Relaxed structures: Pt3PdTe8

One point defect at a time was put into Pt3PdTe8: Te vacancy (site 2 of 3); Pd-on-Te antisite (site 3 of 3). The perfect cell has 36 atoms. Its lattice was held, and the atoms relaxed.

Pt3PdTe8 (C2/m), relaxed in r2SCAN:
{"group": "C2/m", "cell": {"a": 10.846, "b": 8.105, "c": 8.863, "beta": 127.54}, "sites": [["Pd", "2a", 0, 0, 0], ["Pt", "2b", 0, 0.5, 0], ["Pt", "4f", 0.25, 0.25, 0.5], ["Te", "4i", 0.0397, 0, 0.3385], ["Te", "4i", 0.0427, 0.5, 0.3345], ["Te", "8j", 0.2086, 0.2505, 0.1674]]}

Pt3PdTe8 (C2/m), relaxed in PBEsol:
{"group": "C2/m", "cell": {"a": 10.244, "b": 8.085, "c": 8.655, "beta": 125.99}, "sites": [["Pd", "2a", 0, 0, 0], ["Pt", "2b", 0, 0.5, 0], ["Pt", "4f", 0.25, 0.25, 0.5], ["Te", "4i", 0.0334, 0, 0.3361], ["Te", "4i", 0.0368, 0.5, 0.3346], ["Te", "8j", 0.2145, 0.2504, 0.1669]]}

A neutral Te vacancy (site 2 of 3) in Pt3PdTe8 (C2/m), 36-atom cell, relaxed in r2SCAN:
35
Lattice="-5.4022 0 7.0265 5.444 0 7.0295 -5.4231 12.1571 -0.0015" pbc="T T T"
Te -4.085 10.104 1.219
Te -1.417 4.15 2.287
Te -1.297 0 2.428
Pt -0.043 2.083 3.475
Pt -0.004 6.086 3.506
Pt -5.466 10.074 3.473
Te 1.365 4.009 4.629
Te -4.058 8.148 4.628
Te -4.052 4.071 4.687
Te -1.269 1.963 5.805
Te -6.754 6.092 5.848
Te -1.331 6.065 5.849
Te -6.692 10.194 5.803
Te -1.31 10.153 5.859
Pd -5.351 0 7.04
Pd 0.015 4.026 7.019
Pt -5.407 4.065 7.024
Pd -5.408 8.131 7.017
Pt 0.016 8.092 7.026
Pt -0.067 0 7.104
Te 1.339 1.985 8.163
Te -4.065 2.053 8.247
Te 1.408 6.042 8.218
Te -4.015 6.115 8.216
Te -4.084 10.172 8.162
Te -1.396 8.007 9.315
Te -1.358 4.013 9.409
Te -6.781 8.144 9.407
Te -1.37 0 9.528
Pt 0.017 6.071 10.534
Pt 0.067 2.021 10.552
Pt -5.356 10.136 10.55
Te 1.501 0 11.678
Te -4.031 8.086 11.715
Te -1.29 2.004 12.887

A neutral Te vacancy (site 2 of 3) in Pt3PdTe8 (C2/m), 36-atom cell, relaxed in PBEsol:
35
Lattice="-5.0955 0 6.9967 5.1487 0 7.0104 -5.1221 12.1278 -0.0068" pbc="T T T"
Te -3.787 10.085 1.201
Te -1.382 4.121 2.293
Te -1.268 0 2.406
Pt -0.022 2.067 3.467
Pt 0.003 6.066 3.498
Pt -5.145 10.061 3.46
Te 1.368 3.996 4.626
Te -3.754 8.131 4.62
Te -3.763 4.06 4.662
Te -1.24 1.96 5.788
Te -1.312 6.044 5.832
Te -6.434 6.084 5.825
Te -1.305 10.122 5.847
Te -6.362 10.168 5.781
Pd -5.053 0 7.01
Pt -5.101 4.045 6.991
Pd 0.023 4.02 6.996
Pd -5.099 8.108 6.99
Pt 0.021 8.082 6.998
Pt -0.042 0 7.079
Te 1.344 1.99 8.138
Te -3.778 10.138 8.132
Te -3.76 2.043 8.205
Te 1.383 6.033 8.18
Te -3.739 6.095 8.174
Te -1.356 8.007 9.296
Te -1.333 4.007 9.363
Te -6.455 8.121 9.357
Te -1.348 0 9.46
Pt 0.064 2.018 10.512
Pt 0.03 6.062 10.501
Pt -5.058 10.109 10.505
Te 1.45 0 11.655
Te -3.736 8.068 11.666
Te -1.279 2.006 12.851

A neutral Pd-on-Te antisite (site 3 of 3) in Pt3PdTe8 (C2/m), 36-atom cell, relaxed in r2SCAN (doubtful: the cell, or its vacuum, may be too small for this result):
36
Lattice="-5.4022 0 7.0265 5.444 0 7.0295 -5.4231 12.1571 -0.0015" pbc="T T T"
Te -4.134 10.133 1.157
Te -1.334 4.073 2.354
Te -6.978 12.025 2.352
Pt -0.023 2.027 3.5
Pt -5.435 10.121 3.515
Te 1.358 0.012 4.624
Te -4.052 4.028 4.679
Te 1.47 4.11 4.654
Te -4.047 8.088 4.66
Te -1.313 2.042 5.826
Te -6.822 6.013 5.817
Te -1.351 6.085 5.83
Te -6.634 10.139 5.922
Te -1.771 10.13 6.325
Pt 0.12 0.009 6.984
Pt -5.419 4.05 7.015
Pd 0.023 4.057 7.01
Pd -5.305 8.134 7.015
Pd -0.07 12.137 7.042
Pt -0.091 8.123 7.06
Te -4.102 2.008 8.196
Te 1.413 2.01 8.18
Te -4.033 6.097 8.176
Te 1.321 6.099 8.198
Pd -3.598 10.223 8.203
Te -6.611 8.185 9.324
Te -6.592 12.081 9.302
Te -1.375 4.015 9.403
Te -1.424 8.142 9.392
Pt -5.261 10.136 10.428
Pt 0.057 1.999 10.524
Pt -5.36 6.107 10.535
Pt -0.015 6.064 10.542
Te -4.11 8.17 11.741
Te -4.025 12.1 11.66
Te -1.32 2.012 12.862

A neutral Pd-on-Te antisite (site 3 of 3) in Pt3PdTe8 (C2/m), 36-atom cell, relaxed in PBEsol (doubtful: the cell, or its vacuum, may be too small for this result):
36
Lattice="-5.0955 0 6.9967 5.1487 0 7.0104 -5.1221 12.1278 -0.0068" pbc="T T T"
Te -3.793 10.109 1.148
Te -1.325 4.054 2.341
Te -6.608 11.998 2.305
Pt -0.017 2.012 3.487
Pt -5.102 10.107 3.493
Te 1.347 0.012 4.639
Te -3.758 8.074 4.647
Te -3.753 4.011 4.66
Te 1.411 4.083 4.656
Te -1.321 2.04 5.805
Te -6.471 6.024 5.795
Te -1.321 6.079 5.823
Te -6.336 10.109 5.879
Te -1.641 10.105 6.243
Pt -5.104 4.045 6.988
Pd 0.02 4.041 6.991
Pd -5.032 8.112 6.988
Pt -0.02 8.097 7.018
Pt -5.028 12.113 6.976
Pd -0.005 12.119 7.009
Te 1.384 1.991 8.148
Te -3.751 6.09 8.141
Te -3.785 2.02 8.17
Te 1.329 6.068 8.172
Pd -3.403 10.138 8.198
Te -6.332 8.154 9.29
Te -1.411 8.188 9.312
Te -6.311 12.06 9.282
Te -1.336 4.024 9.358
Pt -5.017 10.107 10.432
Pt 0.053 2 10.491
Pt -5.068 6.084 10.49
Pt 0.008 6.069 10.497
Te -3.752 12.073 11.627
Te -3.796 8.139 11.668
Te -1.288 2.005 12.832
